Relaxed structures: Cu3Al

A uniaxial stress strained Cu3Al along [111]. Positive strain is tensile. The atoms and the rest of the lattice relaxed, so that the only stress is the imposed one.

Cu3Al (Fm-3m), relaxed in r2SCAN+D3(BJ) (our DFT code):
{"group": "Fm-3m", "cell": {"a": 5.739}, "sites": [["Al", "4b", 0, 0, 0.5], ["Cu", "4a", 0, 0, 0], ["Cu", "8c", 0.25, 0.25, 0.25]]}

Cu3Al (Fm-3m), relaxed in MS-PBEl (VASP):
{"group": "Fm-3m", "cell": {"a": 5.784}, "sites": [["Al", "4b", 0, 0, 0.5], ["Cu", "4a", 0, 0, 0], ["Cu", "8c", 0.25, 0.25, 0.25]]}

Cu3Al (Fm-3m), relaxed in BLYP (SIESTA):
{"group": "Fm-3m", "cell": {"a": 5.936}, "sites": [["Al", "4b", 0, 0, 0.5], ["Cu", "4a", 0, 0, 0], ["Cu", "8c", 0.25, 0.25, 0.25]]}

Cu3Al (Fm-3m), -1.5% uniaxial strain along [111], relaxed in r2SCAN (our DFT code):
{"group": "R-3m", "cell": {"a": 4.1, "c": 9.865}, "sites": [["Al", "3b", 0, 0, 0.5], ["Cu", "3a", 0, 0, 0], ["Cu", "6c", 0, 0, 0.25]]}

Cu3Al (Fm-3m), -1.5% uniaxial strain along [111], relaxed in PBEsol (our DFT code):
{"group": "R-3m", "cell": {"a": 4.089, "c": 9.84}, "sites": [["Al", "3b", 0, 0, 0.5], ["Cu", "3a", 0, 0, 0], ["Cu", "6c", 0, 0, 0.25]]}

Cu3Al (Fm-3m), -1.5% uniaxial strain along [111], relaxed in r2SCAN+D3(BJ) (our DFT code):
{"group": "R-3m", "cell": {"a": 4.069, "c": 9.792}, "sites": [["Al", "3b", 0, 0, 0.5], ["Cu", "3a", 0, 0, 0], ["Cu", "6c", 0, 0, 0.25]]}

Cu3Al (Fm-3m), -1.5% uniaxial strain along [111], relaxed in MS-PBEl (VASP):
{"group": "R-3m", "cell": {"a": 4.101, "c": 9.869}, "sites": [["Al", "3b", 0, 0, 0.5], ["Cu", "3a", 0, 0, 0], ["Cu", "6c", 0, 0, 0.2499]]}

Cu3Al (Fm-3m), -1.5% uniaxial strain along [111], relaxed in HSE06 (our DFT code):
{"group": "R-3m", "cell": {"a": 4.15, "c": 9.976}, "sites": [["Al", "3b", 0, 0, 0.5], ["Cu", "3a", 0, 0, 0], ["Cu", "6c", 0, 0, 0.2501]]}

Cu3Al (Fm-3m), -1.5% uniaxial strain along [111], relaxed in BLYP (SIESTA):
{"group": "R-3m", "cell": {"a": 4.209, "c": 10.127}, "sites": [["Al", "3b", 0, 0, 0.5], ["Cu", "3a", 0, 0, 0], ["Cu", "6c", 0, 0, 0.2499]]}

Cu3Al (Fm-3m), -0.75% uniaxial strain along [111], relaxed in r2SCAN (our DFT code):
{"group": "R-3m", "cell": {"a": 4.094, "c": 9.94}, "sites": [["Al", "3b", 0, 0, 0.5], ["Cu", "3a", 0, 0, 0], ["Cu", "6c", 0, 0, 0.25]]}

Cu3Al (Fm-3m), -0.75% uniaxial strain along [111], relaxed in PBEsol (our DFT code):
{"group": "R-3m", "cell": {"a": 4.084, "c": 9.915}, "sites": [["Al", "3b", 0, 0, 0.5], ["Cu", "3a", 0, 0, 0], ["Cu", "6c", 0, 0, 0.25]]}

Cu3Al (Fm-3m), -0.75% uniaxial strain along [111], relaxed in r2SCAN+D3(BJ) (our DFT code):
{"group": "R-3m", "cell": {"a": 4.064, "c": 9.866}, "sites": [["Al", "3b", 0, 0, 0.5], ["Cu", "3a", 0, 0, 0], ["Cu", "6c", 0, 0, 0.25]]}

Cu3Al (Fm-3m), -0.75% uniaxial strain along [111], relaxed in MS-PBEl (VASP):
{"group": "R-3m", "cell": {"a": 4.096, "c": 9.944}, "sites": [["Al", "3b", 0, 0, 0.5], ["Cu", "3a", 0, 0, 0], ["Cu", "6c", 0, 0, 0.25]]}

Cu3Al (Fm-3m), -0.75% uniaxial strain along [111], relaxed in HSE06 (our DFT code):
{"group": "R-3m", "cell": {"a": 4.143, "c": 10.052}, "sites": [["Al", "3b", 0, 0, 0.5], ["Cu", "3a", 0, 0, 0], ["Cu", "6c", 0, 0, 0.25]]}

Cu3Al (Fm-3m), -0.75% uniaxial strain along [111], relaxed in BLYP (SIESTA):
{"group": "R-3m", "cell": {"a": 4.203, "c": 10.204}, "sites": [["Al", "3b", 0, 0, 0.5], ["Cu", "3a", 0, 0, 0], ["Cu", "6c", 0, 0, 0.25]]}

Cu3Al (Fm-3m), +0.75% uniaxial strain along [111], relaxed in r2SCAN (our DFT code):
{"group": "R-3m", "cell": {"a": 4.083, "c": 10.09}, "sites": [["Al", "3b", 0, 0, 0.5], ["Cu", "3a", 0, 0, 0], ["Cu", "6c", 0, 0, 0.25]]}

Cu3Al (Fm-3m), +0.75% uniaxial strain along [111], relaxed in PBEsol (our DFT code):
{"group": "R-3m", "cell": {"a": 4.073, "c": 10.065}, "sites": [["Al", "3b", 0, 0, 0.5], ["Cu", "3a", 0, 0, 0], ["Cu", "6c", 0, 0, 0.25]]}

Cu3Al (Fm-3m), +0.75% uniaxial strain along [111], relaxed in r2SCAN+D3(BJ) (our DFT code):
{"group": "R-3m", "cell": {"a": 4.053, "c": 10.015}, "sites": [["Al", "3b", 0, 0, 0.5], ["Cu", "3a", 0, 0, 0], ["Cu", "6c", 0, 0, 0.25]]}

Cu3Al (Fm-3m), +0.75% uniaxial strain along [111], relaxed in MS-PBEl (VASP):
{"group": "R-3m", "cell": {"a": 4.085, "c": 10.094}, "sites": [["Al", "3b", 0, 0, 0.5], ["Cu", "3a", 0, 0, 0], ["Cu", "6c", 0, 0, 0.25]]}

Cu3Al (Fm-3m), +0.75% uniaxial strain along [111], relaxed in HSE06 (our DFT code):
{"group": "R-3m", "cell": {"a": 4.127, "c": 10.203}, "sites": [["Al", "3b", 0, 0, 0.5], ["Cu", "3a", 0, 0, 0], ["Cu", "6c", 0, 0, 0.25]]}

Cu3Al (Fm-3m), +0.75% uniaxial strain along [111], relaxed in BLYP (SIESTA):
{"group": "R-3m", "cell": {"a": 4.191, "c": 10.358}, "sites": [["Al", "3b", 0, 0, 0.5], ["Cu", "3a", 0, 0, 0], ["Cu", "6c", 0, 0, 0.25]]}

Cu3Al (Fm-3m), +1.5% uniaxial strain along [111], relaxed in r2SCAN (our DFT code):
{"group": "R-3m", "cell": {"a": 4.078, "c": 10.165}, "sites": [["Al", "3b", 0, 0, 0.5], ["Cu", "3a", 0, 0, 0], ["Cu", "6c", 0, 0, 0.25]]}

Cu3Al (Fm-3m), +1.5% uniaxial strain along [111], relaxed in PBEsol (our DFT code):
{"group": "R-3m", "cell": {"a": 4.067, "c": 10.14}, "sites": [["Al", "3b", 0, 0, 0.5], ["Cu", "3a", 0, 0, 0], ["Cu", "6c", 0, 0, 0.25]]}

Cu3Al (Fm-3m), +1.5% uniaxial strain along [111], relaxed in AM05 (VASP):
{"group": "R-3m", "cell": {"a": 4.07, "c": 10.144}, "sites": [["Al", "3b", 0, 0, 0.5], ["Cu", "3a", 0, 0, 0], ["Cu", "6c", 0, 0, 0.2501]]}

Cu3Al (Fm-3m), +1.5% uniaxial strain along [111], relaxed in r2SCAN+D3(BJ) (our DFT code):
{"group": "R-3m", "cell": {"a": 4.047, "c": 10.09}, "sites": [["Al", "3b", 0, 0, 0.5], ["Cu", "3a", 0, 0, 0], ["Cu", "6c", 0, 0, 0.25]]}

Cu3Al (Fm-3m), +1.5% uniaxial strain along [111], relaxed in MS-PBEl (VASP):
{"group": "R-3m", "cell": {"a": 4.08, "c": 10.169}, "sites": [["Al", "3b", 0, 0, 0.5], ["Cu", "3a", 0, 0, 0], ["Cu", "6c", 0, 0, 0.25]]}

Cu3Al (Fm-3m), +1.5% uniaxial strain along [111], relaxed in HSE06 (our DFT code):
{"group": "R-3m", "cell": {"a": 4.122, "c": 10.279}, "sites": [["Al", "3b", 0, 0, 0.5], ["Cu", "3a", 0, 0, 0], ["Cu", "6c", 0, 0, 0.2499]]}

Cu3Al (Fm-3m), +1.5% uniaxial strain along [111], relaxed in BLYP (SIESTA):
{"group": "R-3m", "cell": {"a": 4.186, "c": 10.435}, "sites": [["Al", "3b", 0, 0, 0.5], ["Cu", "3a", 0, 0, 0], ["Cu", "6c", 0, 0, 0.25]]}

Cu3Al (Fm-3m), +1.5% uniaxial strain along [111], other dimensions held, relaxed in r2SCAN (our DFT code):
{"group": "R-3m", "cell": {"a": 4.089, "c": 10.165}, "sites": [["Al", "3b", 0, 0, 0.5], ["Cu", "3a", 0, 0, 0], ["Cu", "6c", 0, 0, 0.25]]}

Cu3Al (Fm-3m), +1.5% uniaxial strain along [111], other dimensions held, relaxed in PBEsol (our DFT code):
{"group": "R-3m", "cell": {"a": 4.078, "c": 10.14}, "sites": [["Al", "3b", 0, 0, 0.5], ["Cu", "3a", 0, 0, 0], ["Cu", "6c", 0, 0, 0.25]]}

Cu3Al (Fm-3m), +1.5% uniaxial strain along [111], other dimensions held, relaxed in r2SCAN+D3(BJ) (our DFT code):
{"group": "R-3m", "cell": {"a": 4.058, "c": 10.09}, "sites": [["Al", "3b", 0, 0, 0.5], ["Cu", "3a", 0, 0, 0], ["Cu", "6c", 0, 0, 0.25]]}

Cu3Al (Fm-3m), +1.5% uniaxial strain along [111], other dimensions held, relaxed in MS-PBEl (VASP):
{"group": "R-3m", "cell": {"a": 4.09, "c": 10.169}, "sites": [["Al", "3b", 0, 0, 0.5], ["Cu", "3a", 0, 0, 0], ["Cu", "6c", 0, 0, 0.25]]}

Cu3Al (Fm-3m), +1.5% uniaxial strain along [111], other dimensions held, relaxed in HSE06 (our DFT code):
{"group": "R-3m", "cell": {"a": 4.135, "c": 10.279}, "sites": [["Al", "3b", 0, 0, 0.5], ["Cu", "3a", 0, 0, 0], ["Cu", "6c", 0, 0, 0.2499]]}

Cu3Al (Fm-3m), +1.5% uniaxial strain along [111], other dimensions held, relaxed in BLYP (SIESTA):
{"group": "R-3m", "cell": {"a": 4.197, "c": 10.435}, "sites": [["Al", "3b", 0, 0, 0.5], ["Cu", "3a", 0, 0, 0], ["Cu", "6c", 0, 0, 0.25]]}
